Crystal record: HfNbNi6 (P-6m2)

This crystal was built from HfZrNi6 (P-6m2; itself made from ZrNi3 by substitution) by replacing Zr by Nb.

How was it computed?
The geometry is from PBEsol (VASP, 500 eV cutoff) under symmetry constraints. Values from the machine-learned potential MACE-MPA-0 follow a separate relaxation.

Computing times, on virtual CPUs of a shared server
Method | k-points | One run
PBEsol (VASP) | 9×9×9 | 3 min on 1 CPU
MACE-MPA-0 | n/a | under 1 s on 1 CPU
One run is the wall time to compute the 8-atom cell from scratch, at fixed geometry with those k-points, plus any analysis of its bands, orbitals and charges, which differs between methods.

The density of states is a broadened average over interpolated bands, and can be 20% or more from the value at the Fermi level itself. The properties listed below are for a state with no moment on Ni.

What does the calculation predict?
Property | Method and value
Formation energy (eV/atom) | PBEsol gives −0.432, MACE-MPA-0 gives −0.400
Volume per atom (Å³) | PBEsol gives 12.13, MACE-MPA-0 gives 12.67
Bulk modulus (GPa) | MACE-MPA-0 gives 205
Density of states at E_F (states/eV per atom) | PBEsol gives 0.55

It has no band gap in PBEsol, and the states at the Fermi level are mainly Ni d.

What is known of its stability?
At 0 K, MACE-MPA-0 finds no imaginary vibration in a supercell of 64 atoms.

Where are the atoms?
data_HfNbNi6
_symmetry_space_group_name_H-M 'P-6m2'
_symmetry_Int_Tables_number 187
_cell_length_a 5.131
_cell_length_b 5.131
_cell_length_c 4.255
_cell_angle_alpha 90
_cell_angle_beta 90
_cell_angle_gamma 120
loop_
_atom_site_label
_atom_site_fract_x
_atom_site_fract_y
_atom_site_fract_z
Ni1 0.1586 0.3172 0.5
Ni2 0.3242 0.1621 0
Nb1 0.6667 0.3333 0.5
Hf1 0.3333 0.6667 0